Relaxed structures: La2RuZn3

In La2RuZn3, every Zn atom was replaced by Li or Cu. Each began in the structure of La2RuZn3, and the atoms and the lattice relaxed within its symmetry.

La2RuZn3 (R-3m), relaxed in LDA (GPAW):
{"group": "R-3m", "cell": {"a": 5.287, "c": 13.72}, "sites": [["La", "6c", 0, 0, 0.3689], ["Ru", "3a", 0, 0, 0], ["Zn", "9d", 0, 0.5, 0.5]]}

La2RuLi3 (R-3m), unstable to distortion according to a learned potential, relaxed in PBEsol (our DFT code):
{"group": "R-3m", "cell": {"a": 5.159, "c": 15.905}, "sites": [["La", "6c", 0, 0, 0.3682], ["Li", "9d", 0, 0.5, 0.5], ["Ru", "3a", 0, 0, 0]]}

La2RuLi3 (R-3m), unstable to distortion according to a learned potential, relaxed in LDA (GPAW):
{"group": "R-3m", "cell": {"a": 5.109, "c": 15.681}, "sites": [["La", "6c", 0, 0, 0.3674], ["Li", "9d", 0, 0.5, 0.5], ["Ru", "3a", 0, 0, 0]]}

La2RuCu3 (R-3m), relaxed in PBEsol (our DFT code):
{"group": "R-3m", "cell": {"a": 5.133, "c": 13.714}, "sites": [["Cu", "9d", 0, 0.5, 0.5], ["La", "6c", 0, 0, 0.3706], ["Ru", "3a", 0, 0, 0]]}

La2RuCu3 (R-3m), relaxed in SCAN (GPAW):
{"group": "R-3m", "cell": {"a": 5.175, "c": 13.901}, "sites": [["Cu", "9d", 0, 0.5, 0.5], ["La", "6c", 0, 0, 0.3719], ["Ru", "3a", 0, 0, 0]]}

La2RuLi3 (R-3m), held on the lattice of La2RuZn3, relaxed in r2SCAN (our DFT code):
{"group": "R-3m", "cell": {"a": 5.421, "c": 14.012}, "sites": [["La", "6c", 0, 0, 0.3666], ["Li", "9d", 0, 0.5, 0.5], ["Ru", "3a", 0, 0, 0]]}

La2RuLi3 (R-3m), held on the lattice of La2RuZn3, relaxed in PBEsol (our DFT code):
{"group": "R-3m", "cell": {"a": 5.349, "c": 13.857}, "sites": [["La", "6c", 0, 0, 0.3659], ["Li", "9d", 0, 0.5, 0.5], ["Ru", "3a", 0, 0, 0]]}

La2RuLi3 (R-3m), held on the lattice of La2RuZn3, relaxed in LDA (GPAW):
{"group": "R-3m", "cell": {"a": 5.285, "c": 13.725}, "sites": [["La", "6c", 0, 0, 0.3656], ["Li", "9d", 0, 0.5, 0.5], ["Ru", "3a", 0, 0, 0]]}
